Relaxed structures: Ga2NP

Biaxial strain was applied to Ga2NP in the (0001) plane. Positive strain is tensile. The atoms and the rest of the lattice relaxed, so that the only stress is the imposed one.

Ga2NP (P3m1), -1% biaxial strain in the (0001) plane, relaxed in PBE (VASP):
{"group": "P3m1", "cell": {"a": 3.519, "c": 5.926}, "sites": [["Ga", "1a", 0, 0, 0.5394], ["Ga", "1c", "2/3", "1/3", 0.9679], ["N", "1a", 0, 0, 0.873], ["P", "1c", "2/3", "1/3", 0.3696]]}

Ga2NP (P3m1), -2% biaxial strain in the (0001) plane, relaxed in PBE (VASP):
{"group": "P3m1", "cell": {"a": 3.484, "c": 5.955}, "sites": [["Ga", "1a", 0, 0, 0.5409], ["Ga", "1c", "2/3", "1/3", 0.9683], ["N", "1a", 0, 0, 0.8727], ["P", "1c", "2/3", "1/3", 0.3681]]}

Ga2NP (P3m1), -3% biaxial strain in the (0001) plane, relaxed in PBE (VASP):
{"group": "P3m1", "cell": {"a": 3.448, "c": 5.984}, "sites": [["Ga", "1a", 0, 0, 0.5424], ["Ga", "1c", "2/3", "1/3", 0.9687], ["N", "1a", 0, 0, 0.8723], ["P", "1c", "2/3", "1/3", 0.3666]]}

Ga2NP (P3m1), -3% biaxial strain in the (0001) plane, other dimensions held, relaxed in PBE (VASP):
{"group": "P3m1", "cell": {"a": 3.448, "c": 5.9}, "sites": [["Ga", "1a", 0, 0, 0.5413], ["Ga", "1c", "2/3", "1/3", 0.9683], ["N", "1a", 0, 0, 0.8736], ["P", "1c", "2/3", "1/3", 0.3668]]}
